Computed properties of Sc2TiAu (P4/mmm)

Sc2TiAu was derived from Sc2TiAg (P4/mmm) by replacing Ag by Au.

How was it computed?
We optimised the atoms and lattice with plane-wave r2SCAN in VASP, keeping the symmetry. We then ran the hybrid HSE06 (VASP) on the result. For comparison we relaxed it with PBEsol (VASP).

Computing times, on virtual CPUs of a shared Intel Xeon server
Method | k-points | One run
r2SCAN (VASP) | 11×11×4 | not given
r2SCAN (GPAW) | 11×11×4 | 7.8 min on 2 CPUs
PBEsol (VASP) | 11×11×4 | not given
MS2 (GPAW) | 11×11×4 | 8.8 min on 2 CPUs
OFR2 (VASP) | 11×11×4 | not given
HSE06 (VASP) | 10×10×4 | not given
HSE12 (VASP) | 10×10×4 | not given
RPA@r2SCAN (VASP) | n/a | not given
One run is the wall time to compute the 4-atom cell from scratch, at fixed geometry with those k-points, plus any analysis of its bands, orbitals and charges, which differs between methods. HSE06 (VASP) takes its exact exchange from every second k-point along each axis. HSE12 (VASP) takes its exact exchange from every second k-point along each axis. The RPA's time for a cell covers about twenty starts of its program, on the primitive cell and several k-meshes, which count as one run.

A machine-learned potential finds that this structure, once disturbed, distorts and gains at least 44 meV per atom. The Fermi velocity is from interpolated bands, which at times puts it 10 to 20% too low. HSE06 tends to make a metal's bands too wide and its moments too large, so a GGA is often nearer to measurement. The density of states is a broadened average over interpolated bands, and can be 20% or more from the value at the Fermi level itself.

Where are the atoms?
data_Sc2TiAu
_symmetry_space_group_name_H-M 'P4/mmm'
_symmetry_Int_Tables_number 123
_cell_length_a 3.32
_cell_length_b 3.32
_cell_length_c 7.259
_cell_angle_alpha 90
_cell_angle_beta 90
_cell_angle_gamma 90
loop_
_atom_site_label
_atom_site_fract_x
_atom_site_fract_y
_atom_site_fract_z
Sc1 0 0 0.2627
Ti1 0.5 0.5 0
Au1 0.5 0.5 0.5

What is known of its stability?
At 0 K, PBEsol finds no imaginary vibration at the zone centre, though the machine-learned potential PET-MAD-S 1.6 finds it unstable, with imaginary vibration in a supercell of 16 atoms (down to 137i cm⁻¹). The RPA's numerical error is about 5 meV per atom in a crystal with a clear gap and 15 in one without, or at times three times that, so it doesn't resolve smaller differences. In RPA@r2SCAN (VASP), at the r2SCAN geometry, this crystal's formation energy from the elements is −0.324 eV/atom.

What does the calculation predict?
Formation energy (eV/atom): r2SCAN gives −0.356, PBEsol gives −0.335
Volume per atom (Å³): r2SCAN gives 20.00, PBEsol gives 19.26
Density of states at E_F (states/eV per atom): r2SCAN gives 1.15, HSE06 gives 0.58, PBEsol gives 1.27
Highest phonon at Γ (cm⁻¹): PBEsol gives 226
Mean Fermi velocity (10⁵ m/s): r2SCAN gives 2.6, HSE06 gives 5.1, PBEsol gives 2.5

It has no band gap in r2SCAN, and the states at the Fermi level are mainly Ti d and Sc d. It has none in HSE06 or HSE12 either. The hybrid HSE12 in the program VASP disagrees on the mean Fermi velocity, giving 6.5 × 10⁵ m/s.